Relaxed structures: SnSi4C5

The amount of B in SnSi4C5 was varied, by putting it in place of one C atom (site 5 of 5) in cells of 30 and 10 atoms. In each cell the atoms and the lattice relaxed.

B substituting for C (site 5 of 5) in SnSi4C5 (R3m), 6.67% B, relaxed in PBEsol (VASP):
30
Lattice="4.7731 -2.7546 0 0.001 5.5109 0 1.5912 0.9187 13.1766" pbc="T T T"
Si 4.811 -0.939 0.505
Si 3.183 1.881 0.505
Si 1.555 4.572 0.505
C 4.803 -0.935 2.38
C 3.183 1.872 2.38
C 1.564 4.576 2.381
Sn 3.183 0.001 3.279
Sn 1.591 2.756 3.358
Sn 4.774 2.755 3.358
C 3.183 0.001 5.492
C 1.591 2.756 5.531
C 4.774 2.755 5.531
Si 1.596 0.916 6.112
Si 4.769 0.917 6.118
Si 3.183 3.679 6.112
C 1.594 0.917 7.99
C 4.771 0.918 8.004
C 3.183 3.677 7.99
Si 4.773 -0.926 8.624
Si 3.176 1.842 8.624
Si 1.598 4.596 8.624
C 4.773 -0.935 10.511
C 3.168 1.846 10.511
C 1.605 4.6 10.511
Si 1.591 0.919 11.146
Si 4.773 0.919 11.12
Si 3.183 3.674 11.146
C 1.591 0.919 13.058
B 4.773 0.919 13.067
C 3.183 3.674 13.058

B substituting for C (site 5 of 5) in SnSi4C5 (R3m), 20% B, relaxed in PBEsol (VASP):
10
Lattice="-3.1941 0 0 1.597 -2.7662 0 0 -1.8441 13.4446" pbc="T T T"
Si -1.597 -0.922 0.68
C -1.597 -0.922 2.518
Sn -1.597 -2.766 3.461
C -1.597 -2.766 5.644
Si 0 -1.844 6.241
C 0 -1.844 8.119
Si 0 -3.688 8.748
C 0 -3.688 10.634
Si 0 -1.844 11.267
B 0 -1.844 13.271
